RuMo3Si8 (Cmmm)

RuMo3Si8 was built from RuCo3Si8 (Cmmm; itself made from CoSi2 by substitution) by replacing Co by Mo.

We optimised the atoms and lattice with plane-wave PBEsol in GPAW, keeping the symmetry. For comparison we relaxed it with the machine-learned potential PET-OMat-S.

Computing times, on virtual CPUs of a shared server
Method | k-points | One run
PBEsol (GPAW) | 5×5×9 | 2.6 min on 6 CPUs
PET-OMat-S | n/a | under 1 s on 1 CPU
One run is the wall time to compute the 12-atom cell from scratch, at fixed geometry with those k-points, plus any analysis of its bands, orbitals and charges, which differs between methods.

The cell's proportions changed by 50% as it relaxed. The density of states is a broadened average over interpolated bands, and can be 20% or more from the value at the Fermi level itself.

The crystal is orthorhombic (Cmmm). Its primitive cell in extended XYZ format, in Å:
12
Lattice="3.4247 -7.4109 0 3.4247 7.4109 0 0 0 3.5402" pbc="T T T"
Si 3.425 -1.763 1.77
Si 3.425 -5.589 1.77
Si 1.723 1.857 0
Si 1.723 -1.857 0
Si 5.127 1.857 0
Si 5.127 -1.857 0
Si 3.425 5.589 1.77
Si 3.425 1.763 1.77
Mo 0 0 0
Mo 1.712 -3.705 1.77
Mo 1.712 3.705 1.77
Ru 3.425 0 0

At 0 K, PET-OMat-S finds it unstable, with imaginary vibration in a supercell of 24 atoms (down to 138i cm⁻¹).

Property | Method and value
Formation energy (eV/atom) | PBEsol gives −0.237, PET-OMat-S gives −0.194
Volume per atom (Å³) | PBEsol gives 14.98, PET-OMat-S gives 15.30
Bulk modulus (GPa) | PET-OMat-S gives 166
Density of states within 0.4 eV of E_F (states/eV per atom) | PBEsol gives 0.34

It has no band gap in PBEsol.